Cubic Rb2Mn2O3 from first principles

The starting structure is that of K2Sn2O3 (I213), with Sn replaced by Mn, and K replaced by Rb.

Method
VASP relaxed the atoms and the lattice in PBE+U, with PBE PAW potentials (O, Mn_pv, Rb_sv), a 520 eV cutoff, Gaussian smearing of 0.05 eV, U = 3.9 eV on Mn d and 3×3×3 k-points along the computed cell's own vectors. r2SCAN was run once at that geometry, with no U, from the same starting spins. The spins are collinear and spin–orbit coupling is left out, so no moment has an orbital part. An atom's moment is the part within a sphere round it, so the atoms' moments needn't add up to the cell's. In a test, such moments on V to Ni lay typically 0.2 to 0.4 μB from measured ordered moments. In a test, a search of spin orders like the one below ended with antiparallel spins for three in four known antiferromagnets, and with parallel ones for seven in eight ferromagnets.

Computing times, on virtual CPUs of a shared Intel Xeon server
Method | k-points | Work | Runs | Total CPU time
PBE+U (VASP) | 3×3×3 | 1 cell of 28 atoms, relaxed | 8 | 2.9 h
r2SCAN (VASP) | 3×3×3 | 1 cell of 28 atoms, fixed geometry | 1 | 39 min
A total includes any relaxation, mostly from another method's geometry, and further runs for band edges, spin states, other properties or references, whose cells and meshes can differ.

The PBE+U formation energy is against the pure elements, each relaxed by the same method but with no U on Mn. It includes the fitted corrections of Wang et al. (2021) that the Materials Project uses: −0.687 eV for each O and −1.668 eV for each Mn. In a test on known compounds, such values lay typically 0.05 eV per atom from measured enthalpies, and over 0.18 in one case of ten. It doesn't show whether the crystal is stable against other compounds.

Structure
The crystal is cubic (I213). Its 28-atom cell in extended XYZ format, in Å:
28
Lattice="0 -8.7603 0 0 0 -8.7603 8.7603 0 0" pbc="T T T"
O 6.57 -4.794 -4.38
O 2.19 -8.347 -4.38
O 4.38 -6.57 -8.347
O 3.966 -4.38 -2.19
O 0.414 -4.38 -6.57
O 4.38 -2.19 -4.794
O 2.19 -0.414 0
O 6.57 -3.966 0
O 0 -2.19 -3.966
O 8.347 0 -6.57
O 4.794 0 -2.19
O 0 -6.57 -0.414
Mn 0.491 -8.269 -8.269
Mn 3.889 -8.269 -0.491
Mn 8.269 -4.872 -8.269
Mn 0.491 -0.491 -4.872
Mn 4.872 -3.889 -3.889
Mn 8.269 -3.889 -4.872
Mn 3.889 -0.491 -3.889
Mn 4.872 -4.872 -0.491
Rb 2.357 -2.357 -6.737
Rb 6.404 -6.737 -6.404
Rb 2.023 -6.404 -2.357
Rb 2.357 -6.404 -6.404
Rb 6.737 -6.737 -2.357
Rb 2.023 -2.357 -2.023
Rb 6.404 -2.023 -6.737
Rb 6.737 -2.023 -2.023

Spin moments in μB, in the same order of atoms:
PBE+U: 0.00 0.00 0.00 0.00 0.00 0.00 0.00 0.00 0.00 0.00 0.00 0.00 4.45 −4.45 −4.45 −4.45 −4.45 4.45 4.45 4.45 −0.01 −0.01 −0.01 0.01 0.01 0.01 0.01 −0.01
r2SCAN: 0.00 0.00 0.00 0.00 0.00 0.00 0.00 0.00 0.00 0.00 0.00 0.00 4.28 −4.28 −4.28 −4.28 −4.28 4.28 4.28 4.28 −0.01 −0.01 −0.01 0.01 0.01 0.01 0.01 −0.01

Results
Net spin moment of the 28-atom cell: PBE+U gives 0.00 μB, r2SCAN gives 0.00 μB
Formation energy: PBE+U gives −1.595 eV/atom
Volume: PBE+U gives 24.01 Å³ per atom

In PBE+U the state given has antiparallel spins that cancel, and a gap at the computed k-points. Its spins started with sizes of 5 μB on Mn. The cell was doubled to hold this order. The crystal was first relaxed from a start with parallel spins, and two other patterns of signs were then tried at that geometry. The lower lay 45 meV per atom of Mn below the first state, so it was relaxed in its turn and is the one given. The first had parallel spins, with a net moment of 39.99 μB for this cell. An order that wasn't tried may lie lower. The relaxation kept the symmetry of the atoms and their starting spins. Any distortions of under 0.02 Å were then averaged out.